Relaxed structures: LiCd2InSe4

Biaxial strain was applied to LiCd2InSe4 in the (001) plane. Positive strain is tensile. The atoms and the rest of the lattice relaxed, so that the only stress is the imposed one.

LiCd2InSe4 (I-42m), relaxed in HSE06 (VASP):
{"group": "I-42m", "cell": {"a": 6.079, "c": 11.995}, "sites": [["Cd", "4d", 0, 0.5, 0.25], ["In", "2b", 0, 0, 0.5], ["Li", "2a", 0, 0, 0], ["Se", "8i", 0.2479, 0.2479, 0.1194]]}

LiCd2InSe4 (I-42m), relaxed in r2SCAN (VASP):
{"group": "I-42m", "cell": {"a": 6.072, "c": 11.986}, "sites": [["Cd", "4d", 0, 0.5, 0.25], ["In", "2b", 0, 0, 0.5], ["Li", "2a", 0, 0, 0], ["Se", "8i", 0.2469, 0.2469, 0.1194]]}

LiCd2InSe4 (I-42m), -3% biaxial strain in the (001) plane, relaxed in HSE06 (VASP):
{"group": "I-42m", "cell": {"a": 5.896, "c": 12.441}, "sites": [["Cd", "4d", 0, 0.5, 0.25], ["In", "2b", 0, 0, 0.5], ["Li", "2a", 0, 0, 0], ["Se", "8i", 0.245, 0.245, 0.1192]]}

LiCd2InSe4 (I-42m), -3% biaxial strain in the (001) plane, relaxed in PBEsol (VASP):
{"group": "I-42m", "cell": {"a": 5.849, "c": 12.373}, "sites": [["Cd", "4d", 0, 0.5, 0.25], ["In", "2b", 0, 0, 0.5], ["Li", "2a", 0, 0, 0], ["Se", "8i", 0.2427, 0.2427, 0.1196]]}

LiCd2InSe4 (I-42m), -3% biaxial strain in the (001) plane, relaxed in r2SCAN (VASP):
{"group": "I-42m", "cell": {"a": 5.89, "c": 12.451}, "sites": [["Cd", "4d", 0, 0.5, 0.25], ["In", "2b", 0, 0, 0.5], ["Li", "2a", 0, 0, 0], ["Se", "8i", 0.2441, 0.2441, 0.1192]]}

LiCd2InSe4 (I-42m), -1.5% biaxial strain in the (001) plane, relaxed in HSE06 (VASP):
{"group": "I-42m", "cell": {"a": 5.988, "c": 12.221}, "sites": [["Cd", "4d", 0, 0.5, 0.25], ["In", "2b", 0, 0, 0.5], ["Li", "2a", 0, 0, 0], ["Se", "8i", 0.2465, 0.2465, 0.1193]]}

LiCd2InSe4 (I-42m), -1.5% biaxial strain in the (001) plane, relaxed in PBEsol (VASP):
{"group": "I-42m", "cell": {"a": 5.94, "c": 12.143}, "sites": [["Cd", "4d", 0, 0.5, 0.25], ["In", "2b", 0, 0, 0.5], ["Li", "2a", 0, 0, 0], ["Se", "8i", 0.2442, 0.2442, 0.1197]]}

LiCd2InSe4 (I-42m), -1.5% biaxial strain in the (001) plane, relaxed in r2SCAN (VASP):
{"group": "I-42m", "cell": {"a": 5.981, "c": 12.223}, "sites": [["Cd", "4d", 0, 0.5, 0.25], ["In", "2b", 0, 0, 0.5], ["Li", "2a", 0, 0, 0], ["Se", "8i", 0.2455, 0.2455, 0.1193]]}

LiCd2InSe4 (I-42m), +1.5% biaxial strain in the (001) plane, relaxed in HSE06 (VASP):
{"group": "I-42m", "cell": {"a": 6.17, "c": 11.761}, "sites": [["Cd", "4d", 0, 0.5, 0.25], ["In", "2b", 0, 0, 0.5], ["Li", "2a", 0, 0, 0], ["Se", "8i", 0.2493, 0.2493, 0.1195]]}

LiCd2InSe4 (I-42m), +1.5% biaxial strain in the (001) plane, relaxed in PBEsol (VASP):
{"group": "I-42m", "cell": {"a": 6.121, "c": 11.663}, "sites": [["Cd", "4d", 0, 0.5, 0.25], ["In", "2b", 0, 0, 0.5], ["Li", "2a", 0, 0, 0], ["Se", "8i", 0.2469, 0.2469, 0.1199]]}

LiCd2InSe4 (I-42m), +1.5% biaxial strain in the (001) plane, relaxed in r2SCAN (VASP):
{"group": "I-42m", "cell": {"a": 6.163, "c": 11.743}, "sites": [["Cd", "4d", 0, 0.5, 0.25], ["In", "2b", 0, 0, 0.5], ["Li", "2a", 0, 0, 0], ["Se", "8i", 0.2482, 0.2482, 0.1195]]}

LiCd2InSe4 (I-42m), +3% biaxial strain in the (001) plane, relaxed in HSE06 (VASP):
{"group": "I-42m", "cell": {"a": 6.261, "c": 11.52}, "sites": [["Cd", "4d", 0, 0.5, 0.25], ["In", "2b", 0, 0, 0.5], ["Li", "2a", 0, 0, 0], ["Se", "8i", 0.2494, 0.2494, 0.6197]]}

LiCd2InSe4 (I-42m), +3% biaxial strain in the (001) plane, relaxed in PBEsol (VASP):
{"group": "I-42m", "cell": {"a": 6.211, "c": 11.408}, "sites": [["Cd", "4d", 0, 0.5, 0.25], ["In", "2b", 0, 0, 0.5], ["Li", "2a", 0, 0, 0], ["Se", "8i", 0.2482, 0.2482, 0.1199]]}

LiCd2InSe4 (I-42m), +3% biaxial strain in the (001) plane, relaxed in r2SCAN (VASP):
{"group": "I-42m", "cell": {"a": 6.254, "c": 11.487}, "sites": [["Cd", "4d", 0, 0.5, 0.25], ["In", "2b", 0, 0, 0.5], ["Li", "2a", 0, 0, 0], ["Se", "8i", 0.2495, 0.2495, 0.1195]]}

LiCd2InSe4 (I-42m), +3% biaxial strain in the (001) plane, other dimensions held, relaxed in HSE06 (VASP):
{"group": "I-42m", "cell": {"a": 6.261, "c": 11.995}, "sites": [["Cd", "4d", 0, 0.5, 0.25], ["In", "2b", 0, 0, 0.5], ["Li", "2a", 0, 0, 0], ["Se", "8i", 0.247, 0.247, 0.6209]]}

LiCd2InSe4 (I-42m), +3% biaxial strain in the (001) plane, other dimensions held, relaxed in PBEsol (VASP):
{"group": "I-42m", "cell": {"a": 6.211, "c": 11.907}, "sites": [["Cd", "4d", 0, 0.5, 0.25], ["In", "2b", 0, 0, 0.5], ["Li", "2a", 0, 0, 0], ["Se", "8i", 0.2494, 0.2494, 0.6213]]}

LiCd2InSe4 (I-42m), +3% biaxial strain in the (001) plane, other dimensions held, relaxed in r2SCAN (VASP):
{"group": "I-42m", "cell": {"a": 6.254, "c": 11.988}, "sites": [["Cd", "4d", 0, 0.5, 0.25], ["In", "2b", 0, 0, 0.5], ["Li", "2a", 0, 0, 0], ["Se", "8i", 0.2482, 0.2482, 0.6208]]}
